Crystal record: Mo2GaC (P-6m2)

The starting structure is a calculated one from the Alexandria database (agm002045167).

We optimised the atoms and lattice with plane-wave r2SCAN in our DFT code, keeping the symmetry. For comparison we relaxed it with the hybrid HSE06 (our DFT code).

Computing times, on virtual CPUs of a shared AMD EPYC server
Method | k-points | One run
r2SCAN (our DFT code) | 15×15×5 | 30 s on 1 CPU
mBEEF (VASP) | 15×15×5 | not given
SCAN (VASP) | 15×15×5 | not given
HSE06 (our DFT code) | 12×12×4 | 50 s on 2 CPUs
PBEsol+DMFT (w2dynamics) | 24×24×10 | not given
One run is the wall time to compute the 4-atom cell from scratch, at fixed geometry with those k-points, plus any analysis of its bands, orbitals and charges, which differs between methods. DMFT's k-points and times are for primitive cells, which can have fewer atoms, and one run covers its bands and all the iterations of its loop.

The formation energy's elemental references include diamond-cubic C. The plasma energy is the unscreened one, from the bands' slopes on the Fermi surface, which was sampled on a fine grid of its own, and not on the k-mesh. It is not the plasmon's energy, which is shifted by transitions between bands. Among metals that have been measured, Drude fits to optical data mostly come within 10% of such values for simple and noble metals. They are up to about 40% lower for transition metals and their compounds, and lower still for strongly correlated ones. The mean over directions is a root mean square, and can be far from the value in any one direction: here the values in the basal plane and along c differ by a factor of up to 1.6. The resistivity is only the part that phonons cause in a perfect, ordered crystal, by the Boltzmann equation with harmonic phonons and no thermal expansion. ABINIT's is scaled to our DFT code's PBEsol plasma energy. In tests, half of 74 compounds measured 1.1 to 2 times r2SCAN's value, or 1.2 to 2.1 times PBEsol's, in part from their defects. A quarter measured more, carbides often several times as much, and a few about a third less than was computed. The mean over directions is the inverse of the mean conductivity, and is near a polycrystal's value. HSE06 tends to make a metal's bands too wide and its moments too large, so a GGA is often nearer to measurement.

data_Mo2GaC
_symmetry_space_group_name_H-M 'P-6m2'
_symmetry_Int_Tables_number 187
_cell_length_a 2.913
_cell_length_b 2.913
_cell_length_c 7.091
_cell_angle_alpha 90
_cell_angle_beta 90
_cell_angle_gamma 120
loop_
_atom_site_label
_atom_site_fract_x
_atom_site_fract_y
_atom_site_fract_z
C1 0.6667 0.3333 0.5
Ga1 0.3333 0.6667 0
Mo1 0 0 0.307

Formation energy (eV/atom): r2SCAN gives −0.091, HSE06 gives −0.069
Volume per atom (Å³): r2SCAN gives 13.02, HSE06 gives 12.86
Resistivity from phonons at 300 K (mean over directions), in μΩ cm: r2SCAN gives 30.3
Drude plasma energy (mean over directions), in eV: r2SCAN gives 4.54

It has no band gap in r2SCAN, and the states at the Fermi level are mainly Mo d. It has none in HSE06 either. Dynamical mean-field theory (PBEsol+DMFT in w2dynamics; U = 3.2 eV and J = 0.53 eV on Mo d) describes the paramagnet at 600 K. Such results depend on U and J. The paramagnet is a Fermi liquid. It has a mass enhancement of 1.1 and no large unscreened d moment.

A sample of this composition has been made, with a cell that fits P63/mmc (quoted by Ali et al., 2016).

At 0 K, r2SCAN finds no imaginary vibration in a supercell of 200 atoms.